La8Au6LiCu (Fmm2)

This crystal was derived from La4Ir3Cu (Pmm2) by replacing Ir by Au, then replacing 50% of the Cu by Li in an ordered pattern.

How was it computed?
The geometry is from r2SCAN (VASP, 520 eV cutoff) under symmetry constraints. Single-point runs followed with BEEF-vdW (VASP). Values from PBEsol (Quantum ESPRESSO) and the machine-learned potential PET-OMat-S follow a separate relaxation.

Computing times, on virtual CPUs of a shared Intel Xeon server
Method | k-points | One run
r2SCAN (VASP) | 6×6×6 | not given
PBEsol (Quantum ESPRESSO) | 6×6×6 | 17 min on 16 CPUs
BEEF-vdW (VASP) | 6×6×6 | not given
PET-OMat-S | n/a | under 1 s on 1 CPU
One run is the wall time to compute the 16-atom cell from scratch, at fixed geometry with those k-points, plus any analysis of its bands, orbitals and charges, which differs between methods.

BEEF-vdW is a GGA with nonlocal correlation for dispersion forces, fitted with surface chemistry in mind. The density of states is a broadened average over interpolated bands, and can be 20% or more from the value at the Fermi level itself.

Where are the atoms?
The crystal is orthorhombic (Fmm2). Its primitive cell in POSCAR format:
La8Au6LiCu
1.0
-3.9765 4.8131 0
-3.9765 -4.8131 0
3.9765 0 11.4957
Li Cu La Au
1 1 8 6
Direct
0.0348 0.5348 0.0696
0.5309 0.0309 0.0617
0.0017 0.0017 0.0034
0.5017 0.5017 0.0034
0.3975 0.8975 0.2756
0.8781 0.3781 0.2756
0.0061 0.9966 0.5027
0.4966 0.5061 0.5027
0.3894 0.8894 0.7789
0.8841 0.3841 0.7681
0.3621 0.3621 0.7242
0.8621 0.8621 0.7242
0.5295 0.0295 0.5501
0.0206 0.5206 0.5501
0.8647 0.8491 0.2137
0.3491 0.3647 0.2137

What does the calculation predict?
Method | Formation energy (eV/atom) | Volume per atom (Å³) | Density of states within 0.4 eV of E_F (states/eV per atom)
r2SCAN | −0.693 | 27.50 | 0.85
PBEsol | −0.578 | 26.31 | 0.94
PET-OMat-S | −0.640 | 27.72 | n/a
BEEF-vdW | n/a | n/a | 1.05

It has no band gap in r2SCAN.

What is known of its stability?
At 0 K, PET-OMat-S finds almost no stiffness against one strain.